Relaxed structures: SnSiGe2

In SnSiGe2, one Si atom in 7 was replaced by B, Al or In. All runs used one cell of 28 atoms, in which the atoms and the lattice relaxed.

SnSiGe2 (R3m), relaxed in PBE (GPAW):
{"group": "R3m", "cell": {"a": 4.175, "c": 20.536}, "sites": [["Ge", "3a", 0, 0, 0.3689], ["Ge", "3a", 0, 0, 0.8818], ["Si", "3a", 0, 0, 0.9997], ["Sn", "3a", 0, 0, 0.4996]]}

B substituting for Si in SnSiGe2 (R3m), 1 in 7, relaxed in PBE (GPAW):
{"group": "R3", "cell": {"a": 10.864, "c": 20.528}, "sites": [["B", "3a", 0, 0, 0.0004], ["Ge", "3a", 0, 0, 0.1039], ["Ge", "3a", 0, 0, 0.6313], ["Ge", "9b", 0.0462, 0.2379, 0.783], ["Ge", "9b", 0.0504, 0.2378, 0.2976], ["Ge", "9b", 0.1409, 0.7143, 0.1185], ["Ge", "9b", 0.163, 0.7082, 0.6347], ["Si", "9b", 0.0532, 0.2445, 0.6656], ["Si", "9b", 0.1407, 0.7191, 0.0008], ["Sn", "3a", 0, 0, 0.5017], ["Sn", "9b", 0.0448, 0.2301, 0.1667], ["Sn", "9b", 0.1444, 0.7124, 0.504]]}

Al substituting for Si in SnSiGe2 (R3m), 1 in 7, relaxed in PBE (GPAW):
{"group": "R3", "cell": {"a": 11.025, "c": 20.677}, "sites": [["Al", "3a", 0, 0, 0.9989], ["Ge", "3a", 0, 0, 0.1187], ["Ge", "3a", 0, 0, 0.6314], ["Ge", "9b", 0.045, 0.2383, 0.2982], ["Ge", "9b", 0.0481, 0.2374, 0.7848], ["Ge", "9b", 0.1394, 0.7159, 0.6312], ["Ge", "9b", 0.1439, 0.7158, 0.1162], ["Si", "9b", 0.0479, 0.2365, 0.6672], ["Si", "9b", 0.1408, 0.7108, 0.999], ["Sn", "3a", 0, 0, 0.5008], ["Sn", "9b", 0.0471, 0.2373, 0.1685], ["Sn", "9b", 0.1408, 0.7156, 0.5017]]}

In substituting for Si in SnSiGe2 (R3m), 1 in 7, relaxed in PBE (GPAW):
{"group": "R3", "cell": {"a": 11.09, "c": 20.71}, "sites": [["Ge", "3a", 0, 0, 0.3684], ["Ge", "3a", 0, 0, 0.8753], ["Ge", "9b", 0.0493, 0.8114, 0.551], ["Ge", "9b", 0.0519, 0.7981, 0.0369], ["Ge", "9b", 0.1382, 0.4281, 0.3683], ["Ge", "9b", 0.1447, 0.4293, 0.8812], ["In", "3a", 0, 0, 0.0016], ["Si", "9b", 0.0418, 0.8076, 0.6683], ["Si", "9b", 0.1452, 0.4324, 0.999], ["Sn", "3a", 0, 0, 0.4995], ["Sn", "9b", 0.0499, 0.8067, 0.166], ["Sn", "9b", 0.1414, 0.4266, 0.4977]]}
